Relaxed structures: Al2AsSb

One point defect at a time was put into Al2AsSb: Al vacancy; Sb-on-As antisite; H interstitial. The perfect cell has 32 atoms. Its lattice was held, and the atoms relaxed.

A neutral Al vacancy in Al2AsSb (P-4m2), 32-atom cell, relaxed in PBEsol (VASP):
{"group": "Fmm2", "cell": {"a": 16.759, "b": 16.759, "c": 11.852}, "sites": [["Al", "4a", 0, 0, 0.9954], ["Al", "8b", 0.25, 0.25, 0.4894], ["Al", "8c", 0, 0.2447, 0.4855], ["Al", "8d", 0.2366, 0, 0.4873], ["Al", "16e", 0.1204, 0.1261, 0.2615], ["Al", "16e", 0.1218, 0.122, 0.7606], ["As", "8c", 0, 0.1173, 0.3826], ["As", "8c", 0, 0.1257, 0.8813], ["As", "16e", 0.2486, 0.1245, 0.372], ["Sb", "8d", 0.0945, 0, 0.6177], ["Sb", "8d", 0.1332, 0, 0.1253], ["Sb", "16e", 0.1241, 0.248, 0.6249]]}

A neutral Sb-on-As antisite in Al2AsSb (P-4m2), 32-atom cell, relaxed in PBEsol (VASP):
{"group": "I-42m", "cell": {"a": 11.85, "c": 11.852}, "sites": [["Al", "8i", 0.1235, 0.1235, 0.6157], ["Al", "8i", 0.133, 0.133, 0.1216], ["Al", "16j", 0.1243, 0.3756, 0.8857], ["As", "2b", 0, 0, 0.5], ["As", "4c", 0, 0.5, 0], ["As", "8i", 0.2469, 0.2469, 0.4995], ["Sb", "2a", 0, 0, 0], ["Sb", "16j", 0.0005, 0.2521, 0.7485]]}

A neutral H interstitial in Al2AsSb (P-4m2), 32-atom cell, spin-polarized, relaxed in PBEsol (VASP):
33
Lattice="0 -8.3793 -5.9262 -8.3793 0 -5.9262 0 8.3793 -5.9262" pbc="T T T"
Sb -4.241 -0.052 -14.755
Sb -8.374 -0.015 -14.819
Al -6.337 -4.168 -13.19
Al -6.32 -0.016 -13.168
Al -2.125 0.017 -13.192
Al -6.32 4.206 -13.168
As -6.473 -6.284 -11.87
As -6.323 -2.095 -11.815
As -2.131 -2.074 -11.825
As -6.238 2.095 -11.84
As -2.16 2.095 -11.831
As -6.323 6.285 -11.815
Al -4.229 -2.077 -10.464
Al -8.27 2.095 -10.454
Al -4.202 2.095 -10.447
Al -4.648 -6.284 -10.25
Sb -8.374 -4.175 -8.893
Sb -0.039 -4.185 -8.875
Sb -4.241 -4.138 -8.828
Sb -4.226 0.008 -8.843
Sb -4.226 4.182 -8.843
Al -2.125 -4.207 -7.266
Al -2.08 -0.077 -7.326
Al -6.337 -0.021 -7.263
Al -2.08 4.266 -7.326
As -1.717 2.095 -6.173
As -2.131 -2.115 -5.899
H -3.148 2.095 -5.234
Al -0.032 -2.092 -4.551
Al -0.032 6.281 -4.551
Al -0.113 -6.284 -4.533
Al -4.229 -2.113 -4.538
Sb -0.039 -0.005 -2.949
